Relaxed structures: Sr2CuO2I2

A uniaxial stress strained Sr2CuO2I2 along [110]. Positive strain is tensile. Indices refer to the conventional cell of the ordered crystal (I4/mmm). The atoms and the rest of the lattice relaxed, so that the only stress is the imposed one.

Sr2CuO2I2 (I4/mmm), -0.8% uniaxial strain along [110], relaxed in PBE+D3(BJ) (VASP):
{"group": "Fmmm", "cell": {"a": 5.66, "b": 5.714, "c": 19.628}, "sites": [["Cu", "4a", 0, 0, 0], ["I", "8i", 0, 0, 0.173], ["O", "8e", 0.25, 0.25, 0], ["Sr", "8i", 0, 0, 0.4151]]}

Sr2CuO2I2 (I4/mmm), -1.6% uniaxial strain along [110], relaxed in PBE+D3(BJ) (VASP):
{"group": "Fmmm", "cell": {"a": 5.614, "b": 5.723, "c": 19.692}, "sites": [["Cu", "4a", 0, 0, 0], ["I", "8i", 0, 0, 0.1731], ["O", "8e", 0.25, 0.25, 0], ["Sr", "8i", 0, 0, 0.4152]]}

Sr2CuO2I2 (I4/mmm), -2.4% uniaxial strain along [110], relaxed in PBE+D3(BJ) (VASP):
{"group": "Fmmm", "cell": {"a": 5.568, "b": 5.733, "c": 19.774}, "sites": [["Cu", "4a", 0, 0, 0], ["I", "8i", 0, 0, 0.173], ["O", "8e", 0.25, 0.25, 0], ["Sr", "8i", 0, 0, 0.4154]]}

Sr2CuO2I2 (I4/mmm), -2.4% uniaxial strain along [110], other dimensions held, relaxed in PBE+D3(BJ) (VASP):
{"group": "Fmmm", "cell": {"a": 5.568, "b": 5.705, "c": 19.555}, "sites": [["Cu", "4a", 0, 0, 0], ["I", "8i", 0, 0, 0.1743], ["O", "8e", 0.25, 0.25, 0], ["Sr", "8i", 0, 0, 0.4146]]}
